Relaxed structures: Sc3RhCu2

The outermost plane of Cu on both faces of a (10-10) film of Sc3RhCu2 was replaced by Ni, Ag or Au. The film has 24 atoms in its cell. They relaxed, at the in-plane lattice that an earlier step gave it.

A (10-10) film of Sc3RhCu2, about 8 Å thick ({211} on the underlying cubic axes), relaxed in PBEsol:
24
Lattice="4.5296 0 0 0 11.0977 0 0 0 19.5385" pbc="T T F"
Sc 0 0.764 6.525
Sc 0 6.502 6.537
Cu 0 3.713 6.696
Rh 0 9.153 6.887
Sc 2.265 2.79 7.73
Cu 2.265 0.045 7.805
Cu 2.265 5.575 7.817
Sc 2.265 8.391 7.841
Rh 0 1.81 8.945
Sc 0 4.598 9.119
Cu 0 7.349 9.115
Sc 0 10.137 9.206
Sc 2.265 0.961 10.333
Cu 2.265 3.749 10.423
Sc 2.265 6.5 10.419
Rh 2.265 9.287 10.593
Sc 0 2.707 11.697
Cu 0 5.522 11.721
Cu 0 11.053 11.734
Sc 0 8.307 11.809
Rh 2.265 1.944 12.652
Cu 2.265 7.385 12.843
Sc 2.265 4.596 13.001
Sc 2.265 10.334 13.013

A (10-10) film of Sc3RhCu2, about 8 Å thick ({211} on the underlying cubic axes), with Ni for the outermost Cu, relaxed in PBEsol:
24
Lattice="4.5296 0 0 0 11.0977 0 0 0 19.4882" pbc="T T F"
Sc 0 0.874 6.546
Sc 0 6.427 6.502
Rh 0 9.161 6.838
Ni 0 3.71 6.89
Sc 2.265 2.836 7.728
Cu 2.265 5.557 7.735
Cu 2.265 0.055 7.792
Sc 2.265 8.393 7.767
Rh 0 1.797 9
Cu 0 7.383 9.035
Sc 0 4.596 9.126
Sc 0 10.145 9.159
Sc 2.265 0.953 10.33
Sc 2.265 6.502 10.363
Cu 2.265 3.715 10.453
Rh 2.265 9.301 10.488
Sc 0 2.704 11.721
Cu 0 11.043 11.696
Cu 0 5.54 11.753
Sc 0 8.261 11.761
Ni 2.265 7.388 12.598
Rh 2.265 1.937 12.65
Sc 2.265 10.224 12.942
Sc 2.265 4.67 12.986

A (10-10) film of Sc3RhCu2, about 8 Å thick ({211} on the underlying cubic axes), with Ag for the outermost Cu, relaxed in PBEsol:
24
Lattice="4.5296 0 0 0 11.0977 0 0 0 19.4882" pbc="T T F"
Ag 0 3.723 6.365
Sc 0 0.707 6.463
Sc 0 6.611 6.5
Rh 0 9.17 6.882
Sc 2.265 2.762 7.697
Cu 2.265 0.039 7.754
Cu 2.265 5.653 7.864
Sc 2.265 8.403 7.877
Rh 0 1.788 8.885
Sc 0 4.593 9.037
Cu 0 7.305 9.118
Sc 0 10.141 9.202
Sc 2.265 0.956 10.287
Cu 2.265 3.793 10.37
Sc 2.265 6.505 10.452
Rh 2.265 9.309 10.603
Sc 0 2.695 11.612
Cu 0 5.445 11.625
Cu 0 11.058 11.734
Sc 0 8.336 11.792
Rh 2.265 1.928 12.606
Sc 2.265 4.487 12.989
Sc 2.265 10.391 13.025
Ag 2.265 7.374 13.124

A (10-10) film of Sc3RhCu2, about 8 Å thick ({211} on the underlying cubic axes), with Au for the outermost Cu, relaxed in PBEsol:
24
Lattice="4.5296 0 0 0 11.0977 0 0 0 19.4882" pbc="T T F"
Sc 0 0.755 6.485
Au 0 3.706 6.479
Sc 0 6.544 6.469
Rh 0 9.165 6.848
Sc 2.265 2.778 7.693
Cu 2.265 0.053 7.785
Sc 2.265 8.404 7.822
Cu 2.265 5.675 7.87
Rh 0 1.761 8.944
Sc 0 4.579 9.055
Cu 0 7.291 9.065
Sc 0 10.126 9.178
Sc 2.265 0.971 10.31
Cu 2.265 3.807 10.424
Sc 2.265 6.518 10.433
Rh 2.265 9.337 10.544
Cu 0 5.423 11.619
Sc 0 2.694 11.666
Cu 0 11.045 11.703
Sc 0 8.32 11.795
Rh 2.265 1.932 12.64
Sc 2.265 4.554 13.019
Au 2.265 7.392 13.009
Sc 2.265 10.343 13.003
